Relaxed structures from a DFT study of Y on Mg's site in MgF2 (P42/mnm)

They can include metastable forms and reference structures, such as a clean host or a free molecule. Learned potentials proposed many of the starting structures, and made any amorphous part.

A periodic cell (F52Mg25Y, charge +1), relaxed in r2SCAN:
78
Lattice="9.2388 0 -3.0447 0 4.6194 -9.1341 4.6194 9.2388 0" pbc="T T T"
Mg 6.866 6.974 -10.62
F 10.168 8.31 -10.645
F 8.329 10.094 -10.637
Mg 11.46 11.47 -10.618
F 10.125 12.923 -10.641
F 8.281 5.568 -10.46
F 10.647 6.022 -9.15
F 12.438 12.459 -9.154
Mg 4.616 4.633 -9.132
F 5.986 6.045 -9.118
F 1.532 6.127 -9.137
F 7.823 7.841 -9.121
F 3.27 7.885 -9.137
Mg 9.247 9.188 -9.114
Mg 4.635 9.288 -9.146
F 10.61 10.608 -9.101
F 5.982 10.74 -9.137
F 7.777 12.509 -9.141
Mg 9.24 4.614 -8.981
F 12.953 10.18 -7.673
F 5.509 3.709 -7.624
F 3.711 5.544 -7.609
F 8.309 5.529 -7.551
Mg 6.919 6.939 -7.596
Mg 2.404 7.006 -7.573
F 10.152 8.306 -7.596
F 5.546 8.367 -7.639
F 8.335 10.12 -7.622
F 3.699 10.163 -7.621
Mg 6.998 11.514 -7.583
Mg 11.529 11.556 -7.615
F 0.955 3.673 -7.428
F 3.25 3.213 -6.077
F 7.807 3.231 -6.094
Mg 4.623 4.63 -6.093
Mg 9.218 4.596 -6.051
F 6.013 6.024 -6.092
F 10.618 5.984 -6.122
F 7.851 7.832 -6.085
F 3.245 7.873 -6.055
Mg 9.24 9.227 -6.086
Mg 4.645 9.262 -6.128
F 6.054 10.63 -6.085
F 10.609 10.647 -6.102
F 12.903 10.189 -4.764
Mg 2.334 2.3 -4.564
Mg 6.862 2.345 -4.598
F 5.527 3.738 -4.555
F 10.164 3.692 -4.558
F 3.709 5.551 -4.583
Mg 2.312 6.929 -4.567
Mg 6.945 6.918 -4.581
Mg 11.462 6.852 -4.604
F 5.556 8.329 -4.628
F 10.152 8.313 -4.57
F 8.355 10.149 -4.553
F 0.91 3.675 -4.504
F 8.316 5.488 -4.537
Mg 4.626 9.239 -3.196
F 3.253 3.25 -3.079
Mg 4.614 4.672 -3.063
F 6.037 6.021 -3.056
F 7.875 7.815 -3.058
Y 9.229 0.007 -3.046
F 6.093 1.344 -3.037
F 1.427 1.395 -3.024
F 7.888 3.108 -3.041
Mg 9.229 4.569 -3.031
F 10.594 5.971 -3.042
F 12.333 7.731 -3.042
F 3.217 7.833 -3.029
Mg 9.248 9.223 -3.046
F 5.579 8.294 -1.706
Mg 2.405 2.388 -1.562
Mg 6.994 6.885 -1.555
F 3.741 0.935 -1.538
F 5.532 3.762 -1.543
F 3.694 5.546 -1.532

A periodic cell (F52Mg25Y, charge -1), relaxed in r2SCAN:
78
Lattice="9.2388 0 -3.0447 0 4.6194 -9.1341 4.6194 9.2388 0" pbc="T T T"
Mg 6.935 6.92 -10.654
F 10.173 8.341 -10.621
F 8.349 10.169 -10.64
Mg 11.479 11.502 -10.621
F 10.131 12.939 -10.631
F 8.268 5.511 -10.301
Mg 4.65 9.276 -9.163
Mg 4.618 4.65 -9.128
F 1.617 6.083 -9.135
F 5.98 6.059 -9.107
F 10.659 6.055 -9.105
F 3.273 7.895 -9.132
F 7.824 7.859 -9.108
Mg 9.215 9.235 -9.116
F 6.099 10.577 -9.138
F 10.614 10.624 -9.097
F 12.44 12.433 -9.101
F 7.885 12.466 -9.127
Mg 9.239 4.622 -8.934
F 12.948 10.168 -7.718
F 5.538 3.729 -7.614
F 3.741 5.561 -7.575
Mg 6.923 6.937 -7.606
Mg 2.38 6.993 -7.582
F 5.532 8.337 -7.631
F 10.151 8.331 -7.604
F 3.695 10.16 -7.637
F 8.327 10.158 -7.596
Mg 6.935 11.577 -7.617
Mg 11.532 11.551 -7.595
F 8.319 5.539 -7.491
F 0.977 3.742 -7.265
Mg 4.642 9.272 -6.162
F 3.279 3.204 -6.077
F 7.817 3.241 -6.092
Mg 4.642 4.622 -6.086
F 6.029 6.023 -6.083
F 10.629 5.998 -6.112
F 7.847 7.845 -6.098
F 3.249 7.87 -6.066
Mg 9.235 9.247 -6.093
F 6.058 10.63 -6.086
F 10.596 10.667 -6.101
Mg 9.235 4.597 -6.016
F 12.893 10.123 -4.924
F 5.559 8.329 -4.688
Mg 2.346 2.317 -4.581
Mg 6.942 2.293 -4.558
F 5.547 3.711 -4.584
F 3.726 5.537 -4.576
Mg 2.319 6.934 -4.567
Mg 6.954 6.931 -4.575
Mg 11.496 6.877 -4.597
F 10.134 8.307 -4.603
F 8.336 10.138 -4.566
F 0.931 3.699 -4.459
F 10.182 3.71 -4.54
F 8.348 5.537 -4.549
Mg 4.641 9.241 -3.243
F 1.438 1.433 -3.075
F 5.979 1.411 -3.051
F 3.263 3.245 -3.08
Mg 4.662 4.634 -3.062
F 6.052 6.013 -3.071
F 3.219 7.81 -3.076
F 7.893 7.813 -3.071
Mg 9.256 9.22 -3.05
Y 9.241 0.017 -3.045
F 7.762 3.315 -3.039
Mg 9.225 4.595 -3.014
F 10.603 5.976 -3.045
F 12.265 7.784 -3.044
F 5.605 8.356 -1.865
Mg 2.397 2.368 -1.556
F 3.704 5.531 -1.556
F 3.743 0.93 -1.546
F 5.527 3.705 -1.534
Mg 6.941 6.95 -1.527

A periodic cell (F52Mg25Y, atomic moments summing to 0.6 μB), relaxed in r2SCAN:
78
Lattice="9.2388 0 -3.0447 0 4.6194 -9.1341 4.6194 9.2388 0" pbc="T T T"
Mg 6.913 6.934 -10.635
F 10.162 8.324 -10.635
F 8.334 10.137 -10.639
Mg 11.476 11.488 -10.623
F 10.134 12.936 -10.639
F 8.28 5.551 -10.352
Mg 4.65 9.276 -9.158
Y 0.008 4.625 -9.134
Mg 4.617 4.641 -9.13
F 10.66 6.044 -9.124
F 1.566 6.122 -9.135
F 5.977 6.055 -9.112
F 3.275 7.895 -9.137
F 7.816 7.863 -9.114
Mg 9.227 9.218 -9.116
F 10.611 10.617 -9.105
F 6.04 10.657 -9.14
F 12.434 12.444 -9.126
F 7.838 12.484 -9.136
Mg 9.239 4.62 -8.966
F 12.953 10.172 -7.702
F 5.526 3.719 -7.623
F 3.725 5.549 -7.592
Mg 6.923 6.937 -7.604
Mg 2.388 6.997 -7.582
F 10.15 8.322 -7.603
F 5.541 8.35 -7.636
F 8.326 10.146 -7.611
F 3.706 10.164 -7.634
Mg 6.958 11.558 -7.599
Mg 11.533 11.552 -7.606
F 8.318 5.536 -7.519
F 0.965 3.695 -7.306
F 3.276 3.203 -6.073
F 7.81 3.243 -6.096
Mg 4.639 4.622 -6.089
F 6.024 6.023 -6.087
F 10.627 5.99 -6.114
F 7.85 7.839 -6.093
F 3.246 7.873 -6.067
Mg 9.235 9.24 -6.091
Mg 4.646 9.265 -6.147
F 6.064 10.62 -6.084
F 10.597 10.66 -6.107
Mg 9.228 4.597 -6.033
F 12.906 10.167 -4.876
F 5.556 8.326 -4.661
Mg 2.341 2.311 -4.574
Mg 6.915 2.306 -4.581
F 5.546 3.717 -4.569
F 3.724 5.542 -4.578
Mg 2.317 6.931 -4.568
Mg 6.951 6.926 -4.576
Mg 11.485 6.865 -4.599
F 10.15 8.315 -4.588
F 8.348 10.143 -4.558
F 0.921 3.691 -4.478
F 10.166 3.699 -4.546
F 8.333 5.513 -4.544
Mg 4.635 9.242 -3.215
F 1.44 1.419 -3.054
F 3.262 3.246 -3.074
Mg 4.646 4.645 -3.064
F 6.057 6.001 -3.066
F 3.214 7.818 -3.056
F 7.896 7.809 -3.068
F 6.034 1.381 -3.044
F 7.831 3.208 -3.039
Mg 9.223 4.587 -3.022
F 10.598 5.969 -3.043
F 12.309 7.74 -3.045
Mg 9.255 9.223 -3.05
F 5.592 8.312 -1.826
Mg 2.397 2.375 -1.557
F 3.739 0.928 -1.542
F 5.539 3.727 -1.54
F 3.712 5.539 -1.545
Mg 6.96 6.93 -1.544

A periodic cell (F128Mg63Y, charge +1), relaxed in r2SCAN:
192
Lattice="-9.2388 -9.2388 0 9.2388 -9.2388 0 0 -9.2388 12.1788" pbc="T T T"
F -1.336 -15.361 0.002
Mg 0.011 -13.865 0.001
F -3.224 -12.464 0.001
F 1.409 -12.474 0
F 3.233 -10.65 0.001
F 7.734 -10.743 0.002
F -6.111 -10.579 0.001
F -1.4 -10.644 0
Mg 4.622 -9.251 0.001
Mg -4.619 -9.229 0.001
Mg 0.001 -9.24 0.001
F 6.116 -7.901 0.001
F -3.23 -7.829 0.001
F 1.403 -7.836 0.001
F -7.73 -7.735 0
F -5.99 -5.993 0.001
F -1.407 -6.006 0.001
F 3.225 -6.014 0
Mg -4.618 -4.62 0.001
Mg -0.009 -4.615 0.001
Mg 4.618 -4.618 0.001
F -3.247 -3.247 0
F 1.342 -3.124 0
F -3.717 -14.76 1.512
F 0.92 -14.779 1.529
F -5.521 -12.956 1.514
F -0.921 -12.977 1.512
F 3.714 -12.955 1.534
Mg -2.309 -11.551 1.518
Mg 2.312 -11.553 1.521
F -3.732 -10.161 1.512
F 0.915 -10.154 1.509
F 5.535 -10.159 1.53
F -5.533 -8.321 1.53
F -0.913 -8.326 1.509
F 3.735 -8.317 1.512
Mg -2.31 -6.926 1.521
Mg 2.312 -6.927 1.517
F -3.713 -5.526 1.534
F 0.923 -5.503 1.512
F -0.918 -3.702 1.53
Mg -2.354 -16.127 1.563
Mg 2.389 -16.094 1.571
Mg -6.886 -11.588 1.561
Mg 6.853 -11.625 1.57
F -0.943 -17.538 1.707
F -8.299 -10.178 1.699
F 1.403 -17.078 3.039
F -3.222 -12.463 3.035
F 1.402 -12.468 3.035
F -1.4 -10.642 3.029
F 3.227 -10.642 3.035
F 7.837 -10.643 3.041
Mg 0.001 -9.239 3.016
F -3.225 -7.837 3.035
F 1.403 -7.836 3.029
F -1.4 -6.011 3.035
F 3.225 -6.016 3.035
F -3.235 -17.066 3.065
F -1.413 -15.246 3.065
F 3.233 -15.247 3.095
Mg -4.618 -13.858 3.057
Mg -0.002 -13.855 3.052
Mg 4.62 -13.859 3.066
F -7.826 -12.471 3.064
F 6.007 -12.472 3.094
F -6.005 -10.651 3.065
Mg -4.611 -9.242 3.053
Mg 4.613 -9.238 3.052
Mg 0.003 -4.624 3.052
Mg 0.001 -18.481 3.21
F 0.915 -10.153 4.527
F -0.913 -8.324 4.527
F 0.92 -19.399 4.647
F -0.919 -17.561 4.646
F 3.699 -17.576 4.567
Mg -2.321 -16.159 4.596
Mg 2.307 -16.174 4.596
F -3.711 -14.766 4.569
F 0.903 -14.781 4.567
F 5.531 -14.77 4.574
F -5.525 -12.951 4.569
F -0.907 -12.946 4.567
F 3.708 -12.948 4.574
F 8.337 -12.937 4.568
Mg -6.917 -11.56 4.596
Mg -2.309 -11.551 4.555
Mg 2.312 -11.552 4.555
Mg 6.933 -11.546 4.597
F -3.704 -10.149 4.567
F 5.54 -10.142 4.567
F 3.706 -8.33 4.567
Mg -2.311 -6.926 4.555
Mg 2.312 -6.928 4.554
F 0.911 -5.533 4.567
Mg 0.001 -9.239 6.017
F -1.396 -19.875 6.11
F -3.226 -17.075 6.107
F 1.396 -17.083 6.11
F -6.018 -15.259 6.078
F -1.403 -15.251 6.106
F 3.219 -15.259 6.102
Mg -4.618 -13.859 6.091
Mg 0.001 -13.859 6.09
Mg 4.619 -13.859 6.089
F -7.833 -12.468 6.107
F -3.217 -12.458 6.078
F 1.405 -12.467 6.074
F 6.02 -12.458 6.102
F -6.01 -10.644 6.107
F -1.395 -10.635 6.071
F 3.228 -10.644 6.074
Mg -4.619 -9.24 6.09
Mg 4.62 -9.24 6.09
F -3.227 -7.835 6.073
F 1.398 -7.843 6.07
F -1.404 -6.011 6.073
Mg 0.001 -4.62 6.09
Mg 0 -18.479 6.164
F 0.921 -10.157 7.534
F -0.918 -8.319 7.534
F -0.908 -22.185 7.613
Mg -2.31 -20.79 7.626
Mg 2.313 -20.791 7.625
F -3.705 -19.388 7.614
F -5.538 -17.575 7.613
F 3.706 -17.57 7.612
Mg -6.931 -16.172 7.583
Mg -2.31 -16.166 7.626
Mg 2.311 -16.167 7.625
Mg 6.918 -16.158 7.584
F -8.336 -14.781 7.612
F -3.706 -14.77 7.606
F 0.91 -14.772 7.613
F 5.526 -14.766 7.611
F 3.712 -12.951 7.612
F -5.53 -12.948 7.606
F -0.902 -12.938 7.613
Mg 2.322 -11.559 7.585
Mg -2.305 -11.544 7.584
F -3.698 -10.142 7.613
F 0.915 -19.394 7.653
F -0.913 -17.565 7.653
Mg 0.002 -9.239 8.972
Mg -0.002 -23.095 9.128
F -3.223 -21.702 9.145
F 1.402 -21.707 9.146
F 3.226 -19.881 9.145
Mg -4.612 -18.48 9.128
Mg 4.613 -18.476 9.128
F -7.834 -17.076 9.14
F -3.225 -17.076 9.145
F 6.004 -17.065 9.115
F -1.4 -15.251 9.146
F 3.224 -15.255 9.145
F -6.005 -15.246 9.085
F 7.825 -15.245 9.116
Mg -4.618 -13.858 9.114
Mg 0.003 -13.862 9.128
Mg 4.619 -13.859 9.124
F -3.231 -12.47 9.086
F 1.413 -12.47 9.116
F 3.234 -10.65 9.117
F -1.4 -10.642 9.14
F -1.401 -19.882 9.151
Mg 0.001 -18.479 9.164
F 1.402 -17.076 9.151
F 8.297 -17.536 10.474
F 0.941 -10.176 10.482
F 3.714 -22.193 10.646
F 5.536 -19.397 10.65
Mg -6.85 -16.093 10.608
Mg 6.885 -16.127 10.617
F -3.712 -14.764 10.646
Mg -2.385 -11.624 10.61
Mg 2.352 -11.588 10.619
F 0.92 -24.017 10.65
F -0.922 -22.216 10.669
Mg -2.31 -20.791 10.663
Mg 2.312 -20.792 10.66
F -3.732 -19.4 10.668
F 0.915 -19.393 10.671
F -5.533 -17.559 10.651
F -0.913 -17.565 10.671
F 3.734 -17.557 10.669
Mg -2.31 -16.166 10.66
Mg 2.311 -16.167 10.663
F 5.522 -14.76 10.668
F 0.923 -14.743 10.668
F 3.717 -12.955 10.667
F -0.918 -12.941 10.651
Y 9.23 -18.475 12.177

A periodic cell (F52Mg25Y, charge +1), relaxed in HSE06:
78
Lattice="9.2388 0 -3.0447 0 4.6194 -9.1341 4.6194 9.2388 0" pbc="T T T"
Mg 6.868 6.972 -10.622
F 10.166 8.309 -10.646
F 8.328 10.095 -10.637
Mg 11.461 11.471 -10.619
F 10.126 12.925 -10.642
F 8.29 5.559 -10.484
F 10.648 6.023 -9.151
F 12.439 12.46 -9.156
Mg 4.617 4.633 -9.132
F 5.99 6.044 -9.121
F 1.519 6.113 -9.137
F 7.823 7.838 -9.123
F 3.268 7.883 -9.137
Mg 9.247 9.187 -9.116
Mg 4.634 9.286 -9.147
F 10.61 10.609 -9.103
F 5.98 10.742 -9.137
F 7.772 12.511 -9.14
Mg 9.24 4.616 -8.986
F 12.956 10.177 -7.671
F 5.509 3.708 -7.623
F 3.709 5.542 -7.61
F 8.312 5.527 -7.552
Mg 6.919 6.938 -7.597
Mg 2.402 7.005 -7.575
F 10.152 8.308 -7.597
F 5.547 8.367 -7.641
F 8.336 10.121 -7.622
F 3.702 10.166 -7.623
Mg 6.997 11.515 -7.584
Mg 11.531 11.556 -7.617
F 0.947 3.68 -7.448
F 3.248 3.211 -6.077
F 7.806 3.227 -6.094
Mg 4.621 4.631 -6.094
F 6.014 6.025 -6.092
F 10.619 5.986 -6.12
F 7.85 7.832 -6.086
F 3.244 7.872 -6.057
Mg 9.242 9.227 -6.085
Mg 4.645 9.263 -6.131
F 6.055 10.633 -6.085
F 10.613 10.649 -6.102
Mg 9.218 4.595 -6.047
F 12.913 10.18 -4.739
Mg 2.332 2.301 -4.561
Mg 6.864 2.344 -4.596
F 5.526 3.737 -4.555
F 10.162 3.69 -4.555
F 3.711 5.55 -4.582
Mg 2.312 6.929 -4.567
Mg 6.944 6.919 -4.58
Mg 11.463 6.853 -4.603
F 5.553 8.331 -4.626
F 10.154 8.315 -4.569
F 8.356 10.15 -4.554
F 0.908 3.679 -4.506
F 8.316 5.489 -4.536
Mg 4.625 9.239 -3.191
F 3.253 3.249 -3.076
Mg 4.614 4.673 -3.062
F 6.038 6.023 -3.054
F 7.871 7.815 -3.056
Y 9.231 0.004 -3.047
F 6.096 1.343 -3.038
F 1.426 1.395 -3.022
F 7.888 3.109 -3.041
Mg 9.23 4.571 -3.031
F 10.596 5.974 -3.041
F 12.346 7.745 -3.042
F 3.217 7.833 -3.028
Mg 9.247 9.223 -3.046
F 5.569 8.301 -1.684
Mg 2.404 2.386 -1.56
Mg 6.993 6.887 -1.554
F 3.739 0.933 -1.537
F 5.534 3.762 -1.543
F 3.697 5.548 -1.531

A periodic cell (F52Mg25Y, net moment 1 μB), relaxed in HSE06:
78
Lattice="9.2388 0 -3.0447 0 4.6194 -9.1341 4.6194 9.2388 0" pbc="T T T"
Mg 6.916 6.931 -10.64
F 10.158 8.324 -10.636
F 8.334 10.139 -10.64
Mg 11.478 11.488 -10.621
F 10.136 12.936 -10.641
F 8.287 5.547 -10.365
Mg 4.651 9.273 -9.158
Mg 4.62 4.639 -9.131
F 10.66 6.045 -9.123
F 1.562 6.123 -9.135
F 5.981 6.056 -9.114
F 3.271 7.892 -9.136
F 7.814 7.86 -9.117
Mg 9.224 9.218 -9.116
F 10.611 10.616 -9.108
F 6.038 10.658 -9.14
F 12.434 12.443 -9.126
F 7.838 12.485 -9.137
Mg 9.24 4.62 -8.969
F 12.954 10.172 -7.7
F 5.526 3.722 -7.623
F 3.723 5.548 -7.594
Mg 6.923 6.937 -7.603
Mg 2.387 6.999 -7.577
F 5.539 8.35 -7.634
F 10.147 8.323 -7.603
F 8.327 10.146 -7.611
F 3.71 10.164 -7.634
Mg 6.956 11.559 -7.603
Mg 11.533 11.552 -7.608
F 8.318 5.536 -7.523
F 0.96 3.698 -7.32
F 3.272 3.202 -6.074
F 7.808 3.24 -6.095
Mg 4.638 4.621 -6.089
F 6.025 6.023 -6.088
F 10.628 5.989 -6.112
F 7.849 7.84 -6.092
F 3.246 7.874 -6.067
Mg 9.236 9.242 -6.091
Mg 4.647 9.267 -6.144
F 6.065 10.624 -6.084
F 10.6 10.662 -6.106
Mg 9.226 4.596 -6.036
F 12.912 10.165 -4.862
F 5.556 8.327 -4.657
Mg 2.341 2.31 -4.572
Mg 6.917 2.304 -4.577
F 5.547 3.717 -4.569
F 3.726 5.54 -4.577
Mg 2.317 6.931 -4.567
Mg 6.95 6.926 -4.577
Mg 11.488 6.866 -4.602
F 10.15 8.315 -4.586
F 8.347 10.141 -4.557
F 0.92 3.691 -4.48
F 10.163 3.698 -4.545
F 8.335 5.514 -4.546
Mg 4.633 9.242 -3.211
F 1.44 1.419 -3.053
F 3.262 3.248 -3.073
Mg 4.65 4.645 -3.064
F 6.06 6.003 -3.064
F 3.213 7.817 -3.057
F 7.893 7.808 -3.066
F 6.035 1.379 -3.043
F 7.834 3.207 -3.04
Mg 9.222 4.591 -3.022
F 10.603 5.971 -3.044
F 12.313 7.74 -3.045
Mg 9.254 9.224 -3.049
F 5.586 8.316 -1.813
Mg 2.397 2.376 -1.56
F 3.737 0.926 -1.539
F 5.539 3.725 -1.54
F 3.715 5.539 -1.544
Mg 6.957 6.933 -1.54
Y 4.622 9.239 -0.003

A periodic cell (F52Mg25Y, charge +1), relaxed in DD-RSH-CAM:
78
Lattice="9.2388 0 -3.0447 0 4.6194 -9.1341 4.6194 9.2388 0" pbc="T T T"
Mg 6.868 6.976 -10.619
F 10.16 8.316 -10.647
F 8.336 10.093 -10.641
Mg 11.463 11.472 -10.619
F 10.122 12.932 -10.644
F 8.297 5.554 -10.485
F 12.433 12.451 -9.151
Mg 4.62 4.634 -9.132
F 10.654 6.03 -9.147
F 1.52 6.119 -9.137
F 5.999 6.05 -9.121
F 7.817 7.835 -9.122
F 3.26 7.877 -9.138
Mg 9.246 9.191 -9.116
Mg 4.63 9.282 -9.145
F 10.617 10.616 -9.108
F 5.991 10.738 -9.137
F 7.771 12.498 -9.14
Mg 9.239 4.616 -8.984
F 12.961 10.167 -7.67
F 5.504 3.716 -7.623
F 3.715 5.539 -7.612
F 8.321 5.52 -7.553
Mg 6.92 6.938 -7.597
Mg 2.4 7.004 -7.576
F 10.146 8.314 -7.6
F 5.537 8.372 -7.638
F 8.343 10.117 -7.619
F 3.707 10.159 -7.623
Mg 6.998 11.51 -7.581
Mg 11.529 11.554 -7.617
F 0.941 3.685 -7.447
F 3.242 3.205 -6.079
F 7.802 3.221 -6.095
Mg 4.62 4.633 -6.095
F 6.021 6.03 -6.092
F 10.626 5.995 -6.114
F 7.842 7.827 -6.085
F 3.237 7.863 -6.064
Mg 9.243 9.224 -6.084
Mg 4.644 9.262 -6.13
F 6.06 10.638 -6.083
F 10.62 10.654 -6.1
Mg 9.22 4.596 -6.048
F 12.919 10.174 -4.738
Mg 2.334 2.303 -4.561
Mg 6.864 2.349 -4.599
F 5.519 3.741 -4.558
F 10.157 3.698 -4.556
F 3.716 5.543 -4.579
Mg 2.312 6.929 -4.567
Mg 6.943 6.919 -4.581
Mg 11.466 6.854 -4.601
F 5.543 8.338 -4.625
F 10.148 8.318 -4.566
F 8.36 10.142 -4.555
F 0.903 3.69 -4.508
F 8.325 5.485 -4.539
Mg 4.625 9.24 -3.193
F 3.246 3.242 -3.071
Mg 4.616 4.668 -3.062
F 6.044 6.025 -3.056
F 7.863 7.808 -3.055
Y 9.232 0.002 -3.047
F 1.432 1.405 -3.027
F 6.096 1.356 -3.039
F 7.876 3.114 -3.04
Mg 9.234 4.576 -3.033
F 10.604 5.98 -3.041
F 12.344 7.74 -3.041
F 3.21 7.826 -3.032
Mg 9.244 9.222 -3.046
F 5.562 8.306 -1.686
Mg 2.402 2.386 -1.56
Mg 6.993 6.883 -1.557
F 3.743 0.926 -1.535
F 5.527 3.763 -1.539
F 3.703 5.541 -1.531

A periodic cell (F52Mg25Y, charge -1), relaxed in DD-RSH-CAM:
78
Lattice="9.2388 0 -3.0447 0 4.6194 -9.1341 4.6194 9.2388 0" pbc="T T T"
Mg 7.015 7.008 -10.766
F 10.219 8.387 -10.596
F 8.405 10.233 -10.575
Mg 11.49 11.494 -10.615
F 10.138 12.943 -10.641
F 8.159 5.303 -10.229
Mg 4.639 4.662 -9.138
F 1.672 6.018 -9.125
F 10.671 6.016 -9.136
F 5.983 6.086 -9.123
F 3.258 7.892 -9.11
F 7.855 7.858 -9.121
Mg 9.25 9.238 -9.11
Mg 4.636 9.281 -9.142
F 10.643 10.625 -9.08
F 6.021 10.713 -9.138
F 12.49 12.318 -9.061
F 7.821 12.499 -9.12
Mg 9.278 4.512 -8.971
Mg 6.95 6.918 -7.651
F 12.986 10.091 -7.675
F 5.54 3.723 -7.64
F 3.759 5.551 -7.585
Mg 2.384 6.987 -7.587
F 10.174 8.327 -7.603
F 5.556 8.374 -7.626
F 3.713 10.147 -7.622
F 8.334 10.143 -7.607
Mg 11.555 11.508 -7.551
Mg 6.957 11.566 -7.605
F 0.939 3.725 -7.477
F 8.365 5.493 -7.537
F 3.23 3.206 -6.093
F 7.852 3.22 -6.086
Mg 4.643 4.614 -6.11
F 6.059 6.024 -6.111
F 10.652 6 -6.119
F 3.262 7.832 -6.075
F 7.867 7.828 -6.133
Mg 9.267 9.243 -6.091
Mg 4.653 9.257 -6.141
F 6.042 10.659 -6.094
F 10.595 10.676 -6.092
Mg 9.259 4.6 -6.036
F 12.8 9.929 -4.99
F 5.481 3.705 -4.653
F 5.6 8.323 -4.678
Mg 2.365 2.288 -4.565
F 10.236 3.755 -4.573
F 3.736 5.502 -4.588
F 8.424 5.594 -4.6
Mg 2.332 6.89 -4.578
Mg 6.988 6.912 -4.605
Mg 11.512 6.858 -4.586
F 10.152 8.313 -4.579
F 8.301 10.084 -4.595
F 0.959 3.673 -4.476
Mg 7.021 2.377 -4.446
Mg 4.688 9.132 -3.2
F 5.806 1.498 -3.055
F 3.271 3.213 -3.069
Mg 4.731 4.599 -3.065
F 6.001 6.121 -3.073
F 3.265 7.706 -3.096
F 7.865 7.829 -3.07
Mg 9.235 9.237 -3.052
Y 9.051 0.296 -3.045
F 1.455 1.396 -3.047
F 7.35 3.885 -3.025
Mg 9.171 4.539 -3.016
F 10.613 5.973 -3.029
F 12.336 7.768 -3.034
F 5.583 8.359 -1.643
F 3.718 0.89 -1.531
Mg 2.411 2.369 -1.539
F 5.459 3.724 -1.454
F 3.72 5.524 -1.54
Mg 6.968 6.948 -1.541

A periodic cell (F52Mg25Y, net moment 1 μB), relaxed in DD-RSH-CAM:
78
Lattice="9.2388 0 -3.0447 0 4.6194 -9.1341 4.6194 9.2388 0" pbc="T T T"
Mg 6.914 6.929 -10.631
F 10.148 8.331 -10.633
F 8.328 10.127 -10.641
Mg 11.476 11.486 -10.629
F 10.126 12.941 -10.642
F 8.287 5.56 -10.345
Mg 4.647 9.271 -9.153
Mg 4.615 4.636 -9.129
F 10.668 6.048 -9.121
F 1.545 6.141 -9.134
F 5.979 6.058 -9.11
F 3.27 7.889 -9.136
F 7.802 7.861 -9.11
Mg 9.221 9.218 -9.116
F 10.614 10.622 -9.115
F 6.032 10.669 -9.138
F 12.418 12.433 -9.126
F 7.83 12.469 -9.136
Mg 9.236 4.617 -8.972
F 12.956 10.16 -7.699
F 5.513 3.724 -7.623
F 3.722 5.537 -7.594
Mg 6.921 6.935 -7.603
Mg 2.379 6.993 -7.587
F 10.136 8.325 -7.605
F 5.532 8.356 -7.631
F 8.326 10.139 -7.612
F 3.711 10.15 -7.628
Mg 11.527 11.548 -7.608
Mg 6.953 11.555 -7.591
F 8.324 5.53 -7.525
F 0.954 3.679 -7.297
F 3.266 3.193 -6.068
F 7.794 3.24 -6.102
Mg 4.634 4.619 -6.087
F 6.027 6.026 -6.089
F 10.631 5.997 -6.103
F 7.837 7.831 -6.088
F 3.233 7.86 -6.075
Mg 9.23 9.239 -6.09
Mg 4.643 9.259 -6.139
F 6.069 10.618 -6.076
F 10.597 10.665 -6.11
Mg 9.22 4.598 -6.039
F 12.909 10.179 -4.881
F 5.54 8.328 -4.652
Mg 2.336 2.309 -4.569
Mg 6.911 2.303 -4.586
F 5.537 3.719 -4.566
F 10.153 3.707 -4.55
F 3.728 5.532 -4.573
Mg 2.312 6.929 -4.566
Mg 6.943 6.923 -4.575
Mg 11.485 6.864 -4.592
F 10.142 8.321 -4.584
F 8.351 10.134 -4.554
F 0.908 3.697 -4.478
F 8.332 5.502 -4.546
Mg 4.628 9.241 -3.206
F 1.446 1.425 -3.052
F 3.249 3.236 -3.062
Mg 4.643 4.64 -3.062
F 6.061 5.997 -3.067
F 3.196 7.809 -3.056
F 7.885 7.799 -3.068
F 6.033 1.389 -3.041
F 7.831 3.189 -3.04
Mg 9.217 4.586 -3.024
F 10.594 5.969 -3.042
F 12.319 7.716 -3.044
Mg 9.248 9.222 -3.049
F 5.577 8.297 -1.833
F 3.738 0.917 -1.536
Mg 2.387 2.372 -1.548
F 5.536 3.731 -1.537
F 3.715 5.527 -1.544
Mg 6.95 6.929 -1.547
Y 0.003 0.002 -0.001
